Relaxed structures: BaMg2P2

In BaMg2P2, every P atom was replaced by As or Sb. Each began in the structure of BaMg2P2, and the atoms and the lattice relaxed within its symmetry.

BaMg2As2 (P-3m1), held on the lattice of BaMg2P2, relaxed in PBE (Quantum ESPRESSO):
{"group": "P-3m1", "cell": {"a": 4.388, "c": 7.609}, "sites": [["As", "2d", "1/3", "2/3", 0.2706], ["Ba", "1a", 0, 0, 0], ["Mg", "2d", "1/3", "2/3", 0.6232]]}
